Relaxed structures: Mg2HgIn2Pb

In Mg2HgIn2Pb, every Pb atom was replaced by Si, Ga, Sn or Bi. Each began in the structure of Mg2HgIn2Pb, and the atoms and the lattice relaxed within its symmetry.

Mg2HgIn2Pb (Pm), relaxed in LDA (SIESTA):
{"group": "Pm", "cell": {"a": 6.336, "b": 4.451, "c": 9.857, "beta": 96.57}, "sites": [["Hg", "1a", 0.8765, 0, 0.5707], ["Hg", "1b", 0.5793, 0.5, 0.1489], ["In", "1a", 0.3819, 0, 0.5814], ["In", "1a", 0.919, 0, 0.8885], ["In", "1b", 0.0775, 0.5, 0.0746], ["In", "1b", 0.6352, 0.5, 0.7491], ["Mg", "1a", 0.3561, 0, 0.2516], ["Mg", "1a", 0.8439, 0, 0.2302], ["Mg", "1b", 0.13, 0.5, 0.7296], ["Mg", "1b", 0.6413, 0.5, 0.4368], ["Pb", "1a", 0.4324, 0, 0.9358], ["Pb", "1b", 0.1267, 0.5, 0.4027]]}

Mg2HgIn2Si (Pm), relaxed in LDA (SIESTA):
{"group": "Pm", "cell": {"a": 7.244, "b": 4.08, "c": 8.521, "beta": 91.08}, "sites": [["Hg", "1a", 0.7665, 0, 0.6155], ["Hg", "1b", 0.7382, 0.5, 0.1404], ["In", "1a", 0.3581, 0, 0.566], ["In", "1a", 0.8696, 0, 0.9306], ["In", "1b", 0.1388, 0.5, 0.0668], ["In", "1b", 0.545, 0.5, 0.8304], ["Mg", "1a", 0.4553, 0, 0.172], ["Mg", "1a", 0.9597, 0, 0.3335], ["Mg", "1b", 0.0414, 0.5, 0.6574], ["Mg", "1b", 0.6232, 0.5, 0.436], ["Si", "1a", 0.2601, 0, 0.8775], ["Si", "1b", 0.244, 0.5, 0.3738]]}

Mg2HgIn2Ga (Pm), relaxed in LDA (SIESTA):
{"group": "Pm", "cell": {"a": 6.199, "b": 4.481, "c": 8.979, "beta": 91.24}, "sites": [["Ga", "1a", 0.2984, 0, 0.1084], ["Ga", "1b", 0.169, 0.5, 0.6019], ["Hg", "1a", 0.8454, 0, 0.4144], ["Hg", "1b", 0.6915, 0.5, 0.8701], ["In", "1a", 0.3454, 0, 0.4407], ["In", "1a", 0.818, 0, 0.0723], ["In", "1b", 0.1764, 0.5, 0.9275], ["In", "1b", 0.5627, 0.5, 0.2204], ["Mg", "1a", 0.4342, 0, 0.7798], ["Mg", "1a", 0.9338, 0, 0.7311], ["Mg", "1b", 0.0651, 0.5, 0.2747], ["Mg", "1b", 0.6602, 0.5, 0.5587]]}

Mg2HgIn2Sn (Pm), relaxed in LDA (SIESTA):
{"group": "Pm", "cell": {"a": 6.366, "b": 4.361, "c": 9.581, "beta": 91.48}, "sites": [["Hg", "1a", 0.8736, 0, 0.5742], ["Hg", "1b", 0.6251, 0.5, 0.1253], ["In", "1a", 0.3719, 0, 0.5776], ["In", "1a", 0.8664, 0, 0.9158], ["In", "1b", 0.1158, 0.5, 0.0773], ["In", "1b", 0.6242, 0.5, 0.7492], ["Mg", "1a", 0.3815, 0, 0.2443], ["Mg", "1a", 0.8736, 0, 0.2474], ["Mg", "1b", 0.1117, 0.5, 0.7362], ["Mg", "1b", 0.6407, 0.5, 0.4288], ["Sn", "1a", 0.3811, 0, 0.9214], ["Sn", "1b", 0.1345, 0.5, 0.4026]]}

Mg2HgIn2Bi (Pm), relaxed in LDA (SIESTA):
{"group": "Pm", "cell": {"a": 6.35, "b": 4.413, "c": 10.036, "beta": 96.35}, "sites": [["Bi", "1a", 0.4272, 0, 0.9388], ["Bi", "1b", 0.1367, 0.5, 0.3971], ["Hg", "1a", 0.8708, 0, 0.5771], ["Hg", "1b", 0.586, 0.5, 0.1478], ["In", "1a", 0.3754, 0, 0.5873], ["In", "1a", 0.9092, 0, 0.8913], ["In", "1b", 0.0767, 0.5, 0.0726], ["In", "1b", 0.6328, 0.5, 0.7444], ["Mg", "1a", 0.3622, 0, 0.2499], ["Mg", "1a", 0.8491, 0, 0.2304], ["Mg", "1b", 0.124, 0.5, 0.7292], ["Mg", "1b", 0.6499, 0.5, 0.4343]]}

Mg2HgIn2Ga (Pm), held on the lattice of Mg2HgIn2Pb, relaxed in PBEsol (VASP):
{"group": "Pm", "cell": {"a": 6.578, "b": 4.469, "c": 9.805, "beta": 91.84}, "sites": [["Ga", "1a", 0.3019, 0, 0.8899], ["Ga", "1b", 0.2087, 0.5, 0.3653], ["Hg", "1a", 0.8483, 0, 0.5896], ["Hg", "1b", 0.7051, 0.5, 0.1543], ["In", "1a", 0.3296, 0, 0.556], ["In", "1a", 0.8006, 0, 0.9389], ["In", "1b", 0.1578, 0.5, 0.0595], ["In", "1b", 0.5591, 0.5, 0.7683], ["Mg", "1a", 0.4296, 0, 0.2134], ["Mg", "1a", 0.9424, 0, 0.2874], ["Mg", "1b", 0.0634, 0.5, 0.7302], ["Mg", "1b", 0.6536, 0.5, 0.4472]]}

Mg2HgIn2Ga (Pm), held on the lattice of Mg2HgIn2Pb, relaxed in LDA (SIESTA):
{"group": "Pm", "cell": {"a": 6.336, "b": 4.451, "c": 9.856, "beta": 96.59}, "sites": [["Ga", "1a", 0.3001, 0, 0.8935], ["Ga", "1b", 0.2117, 0.5, 0.3635], ["Hg", "1a", 0.8307, 0, 0.6009], ["Hg", "1b", 0.701, 0.5, 0.1513], ["In", "1a", 0.3241, 0, 0.5543], ["In", "1a", 0.7843, 0, 0.9506], ["In", "1b", 0.154, 0.5, 0.0566], ["In", "1b", 0.5694, 0.5, 0.7565], ["Mg", "1a", 0.4339, 0, 0.2186], ["Mg", "1a", 0.9401, 0, 0.2892], ["Mg", "1b", 0.0716, 0.5, 0.7239], ["Mg", "1b", 0.6792, 0.5, 0.441]]}
